Relaxed structures: In8N7As

One point defect at a time was put into In8N7As: N vacancy (site 2 of 7); In vacancy (site 5 of 8); In vacancy (site 8 of 8). The perfect cell has 32 atoms. Its lattice was held, and the atoms relaxed.

In8N7As (Pm), relaxed in r2SCAN:
{"group": "Pm", "cell": {"a": 6.317, "b": 3.605, "c": 11.86, "beta": 90.07}, "sites": [["As", "1b", 0.3317, 0.5, 0.4287], ["In", "1a", 0.1314, 0, 0.5275], ["In", "1a", 0.1632, 0, 0.9888], ["In", "1a", 0.8278, 0, 0.7593], ["In", "1a", 0.8367, 0, 0.2513], ["In", "1b", 0.3307, 0.5, 0.2137], ["In", "1b", 0.3408, 0.5, 0.7558], ["In", "1b", 0.6737, 0.5, 0.0008], ["In", "1b", 0.695, 0.5, 0.5106], ["N", "1a", 0.1556, 0, 0.1714], ["N", "1a", 0.1619, 0, 0.7085], ["N", "1a", 0.8307, 0, 0.9403], ["N", "1a", 0.8334, 0, 0.4415], ["N", "1b", 0.3412, 0.5, 0.9408], ["N", "1b", 0.6718, 0.5, 0.6958], ["N", "1b", 0.6743, 0.5, 0.1851]]}

In8N7As (Pm), relaxed in PBEsol:
{"group": "Pm", "cell": {"a": 6.301, "b": 3.587, "c": 11.847, "beta": 90.05}, "sites": [["As", "1b", 0.3324, 0.5, 0.4278], ["In", "1a", 0.1309, 0, 0.5282], ["In", "1a", 0.163, 0, 0.9887], ["In", "1a", 0.8278, 0, 0.7595], ["In", "1a", 0.8365, 0, 0.2517], ["In", "1b", 0.3308, 0.5, 0.213], ["In", "1b", 0.3411, 0.5, 0.7559], ["In", "1b", 0.6737, 0.5, 0.0011], ["In", "1b", 0.6952, 0.5, 0.5111], ["N", "1a", 0.1547, 0, 0.1713], ["N", "1a", 0.1618, 0, 0.7087], ["N", "1a", 0.8308, 0, 0.9403], ["N", "1a", 0.8337, 0, 0.4411], ["N", "1b", 0.3416, 0.5, 0.9407], ["N", "1b", 0.6716, 0.5, 0.6957], ["N", "1b", 0.6743, 0.5, 0.1852]]}

A neutral N vacancy (site 2 of 7) in In8N7As (Pm), 32-atom cell, relaxed in r2SCAN:
31
Lattice="0 -7.2107 0 6.3174 -3.6053 -0.0041 -0.0077 3.6053 11.8601" pbc="T T T"
In 5.262 -7.172 0.167
In 5.262 -3.644 0.167
N 4.159 -9.013 0.698
N 1.06 -7.213 0.708
N 1.06 -3.603 0.708
In 4.218 -5.408 2.792
In 1.11 -3.611 2.859
In 4.174 -1.803 2.9
In 1.11 0.006 2.859
N 5.312 -7.212 3.456
N 5.312 -3.604 3.456
N 2.131 -5.408 3.579
N 2.085 -1.803 3.609
In 5.491 -7.197 5.602
In 5.491 -3.619 5.602
In 1.949 -5.408 5.787
In 1.928 -1.803 5.806
N 1.058 -3.613 6.619
N 1.058 0.008 6.619
As 4.228 -5.408 6.806
As 4.23 -1.803 6.762
In 1.006 -3.62 8.871
In 1.006 0.015 8.871
In 4.193 -1.803 9.307
In 4.209 -5.408 9.361
N 2.016 -1.803 9.648
N 2.037 -5.408 9.665
N 5.307 -7.223 9.854
N 5.307 -3.593 9.854
In 1.985 -1.803 11.822
In 2.047 1.803 11.85

A neutral N vacancy (site 2 of 7) in In8N7As (Pm), 32-atom cell, relaxed in PBEsol:
31
Lattice="0 -7.1738 0 6.3005 -3.5869 -0.0025 -0.0047 3.5869 11.8465" pbc="T T T"
In 5.246 -7.129 0.173
In 5.246 -3.632 0.173
N 4.145 -8.967 0.697
N 1.056 -7.177 0.708
N 1.056 -3.583 0.708
In 4.206 -5.38 2.775
In 1.11 -3.592 2.852
In 4.162 -1.793 2.894
In 1.11 0.005 2.852
N 5.3 -7.175 3.448
N 5.3 -3.586 3.448
N 2.13 -5.38 3.574
N 2.082 -1.793 3.61
In 5.481 -7.156 5.585
In 5.481 -3.605 5.585
In 1.944 -5.38 5.772
In 1.926 -1.793 5.796
N 1.055 -3.594 6.614
N 1.055 0.008 6.614
As 4.212 -5.38 6.815
As 4.221 -1.793 6.767
In 1.005 -3.602 8.859
In 1.005 0.015 8.859
In 4.181 -1.793 9.31
In 4.199 -5.38 9.368
N 2.01 -1.793 9.638
N 2.033 -5.38 9.652
N 5.3 -7.186 9.848
N 5.3 -3.575 9.848
In 1.989 -1.793 11.81
In 2.044 1.793 11.835

A neutral In vacancy (site 5 of 8) in In8N7As (Pm), 32-atom cell, relaxed in r2SCAN (doubtful: the cell, or its vacuum, may be too small for this result):
31
Lattice="0 -7.2107 0 6.3174 -3.6053 -0.0041 -0.0077 3.6053 11.8601" pbc="T T T"
In 5.408 -7.211 0.114
In 2.086 -5.527 0.09
In 2.086 -1.683 0.09
In 5.321 -3.605 0.211
N 1.205 -3.605 0.634
N 4.224 -8.987 0.669
N 4.224 -5.435 0.669
N 1.025 -7.211 0.961
In 4.139 -5.409 2.826
In 1.128 -3.605 2.781
In 4.139 -1.802 2.826
In 1.009 0 3.156
N 5.304 -7.211 3.402
N 5.126 -3.605 3.44
N 2.11 -5.343 3.544
N 2.11 -1.867 3.544
In 5.398 -7.211 5.505
In 5.191 -3.605 5.578
N 0.916 0 5.577
In 1.874 -5.381 5.708
In 1.874 -1.829 5.708
N 0.942 -3.605 6.552
As 4.081 -5.512 6.918
As 4.081 -1.699 6.918
In 0.74 -3.605 8.72
In 4.347 -5.241 9.494
In 4.347 -1.97 9.494
N 5.603 -3.605 9.863
N 5.219 0 9.871
N 2.347 -4.398 9.952
N 2.347 -2.813 9.952

A neutral In vacancy (site 5 of 8) in In8N7As (Pm), 32-atom cell, relaxed in PBEsol (doubtful: the cell, or its vacuum, may be too small for this result):
31
Lattice="0 -7.1738 0 6.3005 -3.5869 -0.0025 -0.0047 3.5869 11.8465" pbc="T T T"
In 5.389 -7.174 0.12
In 2.079 -5.499 0.085
In 2.079 -1.675 0.085
In 5.309 -3.587 0.211
N 1.199 -3.587 0.626
N 4.209 -8.943 0.671
N 4.209 -5.405 0.671
N 1.021 -7.174 0.965
In 4.129 -5.379 2.826
In 1.132 -3.587 2.769
In 4.129 -1.795 2.826
In 1.001 0 3.155
N 5.296 -7.174 3.379
N 2.107 -5.317 3.541
N 5.112 -3.587 3.453
N 2.107 -1.857 3.541
In 5.409 -7.174 5.474
In 5.165 -3.587 5.595
N 0.91 0 5.561
In 1.882 -5.357 5.7
In 1.882 -1.817 5.7
N 0.955 -3.587 6.544
As 4.075 -5.521 6.925
As 4.075 -1.653 6.925
In 0.721 -3.587 8.694
In 4.332 -5.212 9.494
In 4.332 -1.962 9.494
N 2.334 -4.354 9.937
N 5.599 -3.587 9.854
N 2.334 -2.819 9.937
N 5.205 0 9.865

A neutral In vacancy (site 8 of 8) in In8N7As (Pm), 32-atom cell, relaxed in r2SCAN:
31
Lattice="0 -7.2107 0 6.3174 -3.6053 -0.0041 -0.0077 3.6053 11.8601" pbc="T T T"
In 2.108 -5.408 -0.001
In 5.344 -7.211 0.126
In 5.344 -3.605 0.126
In 2.156 -1.803 0.06
N 4.205 -5.408 0.716
N 4.25 -9.013 0.751
N 1.122 -7.204 0.776
N 1.122 -3.612 0.776
In 4.168 -5.408 2.929
In 1.066 -3.609 2.963
In 4.23 -1.803 2.988
In 1.066 0.004 2.963
N 5.279 -7.178 3.569
N 5.279 -3.638 3.569
N 2.105 -1.803 3.624
N 2.04 -5.408 3.904
In 5.5 -6.871 5.757
In 5.5 -3.945 5.757
In 2.048 -1.803 5.802
As 2.165 -5.408 5.904
N 1.221 -3.828 6.531
N 1.221 0.223 6.531
As 4.397 -1.803 6.688
In 1.155 -3.642 8.865
In 1.155 0.036 8.865
In 4.35 -5.408 9.236
In 4.285 -1.803 9.248
N 2.12 -1.803 9.645
N 2.211 -5.408 9.662
N 5.424 -7.21 9.759
N 5.424 -3.606 9.759

A neutral In vacancy (site 8 of 8) in In8N7As (Pm), 32-atom cell, relaxed in PBEsol:
31
Lattice="0 -7.1738 0 6.3005 -3.5869 -0.0025 -0.0047 3.5869 11.8465" pbc="T T T"
In 2.102 -5.38 -0.001
In 5.329 -7.178 0.123
In 5.329 -3.583 0.123
In 2.154 -1.793 0.054
N 4.193 -5.38 0.714
N 4.237 -8.967 0.759
N 1.117 -7.169 0.774
N 1.117 -3.592 0.774
In 4.156 -5.38 2.923
In 1.063 -3.59 2.957
In 4.218 -1.793 2.989
In 1.063 0.003 2.957
N 5.266 -7.14 3.571
N 5.266 -3.621 3.571
N 2.102 -1.793 3.624
N 2.041 -5.38 3.897
In 5.482 -6.832 5.754
In 5.482 -3.929 5.754
In 2.043 -1.793 5.799
As 2.166 -5.38 5.899
N 1.215 -3.801 6.535
N 1.215 0.214 6.535
As 4.388 -1.793 6.69
In 1.155 -3.622 8.853
In 1.155 0.035 8.853
In 4.342 -5.38 9.198
In 4.275 -1.793 9.243
N 2.212 -5.38 9.648
N 2.118 -1.793 9.639
N 5.414 -7.172 9.748
N 5.414 -3.589 9.748
